Cubic Au2CuBi from first principles

Au2CuBi was derived from Ni2CuSn (Fm-3m) by replacing Ni by Au, then replacing Sn by Bi.

The geometry is from r2SCAN (VASP, 500 eV cutoff) under symmetry constraints. Values from PBEsol (VASP) and the machine-learned potential PET-MAD-S 1.6 follow a separate relaxation.

Computing times, on virtual CPUs of a shared Intel Xeon server
Method | k-points | One run
r2SCAN (VASP) | 10×10×10 | not given
r2SCAN (GPAW) | 10×10×10 | 2.6 min on 4 CPUs
PBEsol (VASP) | 10×10×10 | not given
r2SCAN+rVV10 (VASP) | 10×10×10 | not given
PET-MAD-S 1.6 | n/a | under 1 s on 1 CPU
One run is the wall time to compute the 4-atom cell from scratch, at fixed geometry with those k-points, plus any analysis of its bands, orbitals and charges, which differs between methods.

A machine-learned potential finds that this structure, once disturbed, distorts and gains at least 113 meV per atom. The Fermi velocity is from interpolated bands, which at times puts it 10 to 20% too low. The density of states is a broadened average over interpolated bands, and can be 20% or more from the value at the Fermi level itself.

Formation energy (eV/atom): r2SCAN gives 0.248, PBEsol gives 0.204, PET-MAD-S 1.6 gives 0.235
Volume per atom (Å³): r2SCAN gives 19.47, PBEsol gives 18.86, PET-MAD-S 1.6 gives 19.63
Density of states at E_F (states/eV per atom): r2SCAN gives 0.48, PBEsol gives 0.50
Mean Fermi velocity (10⁵ m/s): r2SCAN gives 8.5, PBEsol gives 8.2

It has no band gap in r2SCAN.

At 0 K, PET-MAD-S 1.6 finds it unstable against strain. In r2SCAN it is unstable against its elements.

data_Au2CuBi
_symmetry_space_group_name_H-M 'Fm-3m'
_symmetry_Int_Tables_number 225
_cell_length_a 6.779
_cell_length_b 6.779
_cell_length_c 6.779
_cell_angle_alpha 90
_cell_angle_beta 90
_cell_angle_gamma 90
loop_
_atom_site_label
_atom_site_fract_x
_atom_site_fract_y
_atom_site_fract_z
Au1 0.25 0.25 0.25
Cu1 0 0 0
Bi1 0 0 0.5